Relaxed structures: Mo3VS5Se3

One point defect at a time was put into Mo3VS5Se3: S vacancy (site 2 of 5); Se vacancy (site 2 of 3). The perfect cell has 36 atoms. Its lattice was held, and the atoms relaxed.

A neutral S vacancy (site 2 of 5) in Mo3VS5Se3 (P3m1), 36-atom cell, spin-polarized, relaxed in r2SCAN+D3(BJ):
{"group": "P31m", "cell": {"a": 5.576, "c": 25.022}, "sites": [["Mo", "1a", 0, 0, 0.1225], ["Mo", "2b", "1/3", "2/3", 0.1226], ["Mo", "3c", 0, "1/3", 0.88], ["Mo", "3c", 0, 0.338, 0.3779], ["S", "1a", 0, 0, 0.32], ["S", "1a", 0, 0, 0.9408], ["S", "2b", "1/3", "2/3", 0.3157], ["S", "2b", "1/3", "2/3", 0.4392], ["S", "2b", "1/3", "2/3", 0.9408], ["S", "3c", 0, 0.3331, 0.5594], ["S", "3c", 0, 0.3335, 0.0618], ["Se", "1a", 0, 0, 0.8122], ["Se", "2b", "1/3", "2/3", 0.8122], ["Se", "3c", 0, 0.333, 0.1904], ["Se", "3c", 0, 0.3333, 0.682], ["V", "1a", 0, 0, 0.6164], ["V", "2b", "1/3", "2/3", 0.6165]]}

A neutral S vacancy (site 2 of 5) in Mo3VS5Se3 (P3m1), 36-atom cell, spin-polarized, relaxed in rVV10:
{"group": "P31m", "cell": {"a": 5.661, "c": 25.154}, "sites": [["Mo", "1a", 0, 0, 0.1226], ["Mo", "2b", "1/3", "2/3", 0.1227], ["Mo", "3c", 0, 0.3333, 0.8803], ["Mo", "3c", 0, 0.3395, 0.3782], ["S", "1a", 0, 0, 0.32], ["S", "1a", 0, 0, 0.9415], ["S", "2b", "1/3", "2/3", 0.3152], ["S", "2b", "1/3", "2/3", 0.4401], ["S", "2b", "1/3", "2/3", 0.9415], ["S", "3c", 0, 0.3334, 0.5586], ["S", "3c", 0, 0.3335, 0.0614], ["Se", "1a", 0, 0, 0.8114], ["Se", "2b", "1/3", "2/3", 0.8114], ["Se", "3c", 0, 0.3329, 0.1915], ["Se", "3c", 0, 0.3331, 0.6822], ["V", "1a", 0, 0, 0.6154], ["V", "2b", "1/3", "2/3", 0.6157]]}

A neutral Se vacancy (site 2 of 3) in Mo3VS5Se3 (P3m1), 36-atom cell, spin-polarized, relaxed in r2SCAN+D3(BJ):
{"group": "P31m", "cell": {"a": 5.576, "c": 25.022}, "sites": [["Mo", "1a", 0, 0, 0.1225], ["Mo", "2b", "1/3", "2/3", 0.1224], ["Mo", "3c", 0, 0.3294, 0.8795], ["Mo", "3c", 0, "1/3", 0.3774], ["S", "1a", 0, 0, 0.316], ["S", "1a", 0, 0, 0.4389], ["S", "1a", 0, 0, 0.9392], ["S", "2b", "1/3", "2/3", 0.316], ["S", "2b", "1/3", "2/3", 0.4389], ["S", "2b", "1/3", "2/3", 0.9402], ["S", "3c", 0, 0.3332, 0.0616], ["S", "3c", 0, 0.3336, 0.561], ["Se", "2b", "1/3", "2/3", 0.8115], ["Se", "3c", 0, 0.3325, 0.6836], ["Se", "3c", 0, 0.3334, 0.1902], ["V", "1a", 0, 0, 0.6178], ["V", "2b", "1/3", "2/3", 0.6181]]}

A neutral Se vacancy (site 2 of 3) in Mo3VS5Se3 (P3m1), 36-atom cell, spin-polarized, relaxed in rVV10:
{"group": "P31m", "cell": {"a": 5.661, "c": 25.154}, "sites": [["Mo", "1a", 0, 0, 0.1223], ["Mo", "2b", "1/3", "2/3", 0.1223], ["Mo", "3c", 0, 0.3308, 0.8794], ["Mo", "3c", 0, "1/3", 0.378], ["S", "1a", 0, 0, 0.316], ["S", "1a", 0, 0, 0.44], ["S", "1a", 0, 0, 0.9392], ["S", "2b", "1/3", "2/3", 0.316], ["S", "2b", "1/3", "2/3", 0.44], ["S", "2b", "1/3", "2/3", 0.9407], ["S", "3c", 0, 0.3331, 0.061], ["S", "3c", 0, 0.3336, 0.5604], ["Se", "2b", "1/3", "2/3", 0.8102], ["Se", "3c", 0, 0.3325, 0.6839], ["Se", "3c", 0, 0.3334, 0.1911], ["V", "1a", 0, 0, 0.617], ["V", "2b", "1/3", "2/3", 0.6173]]}
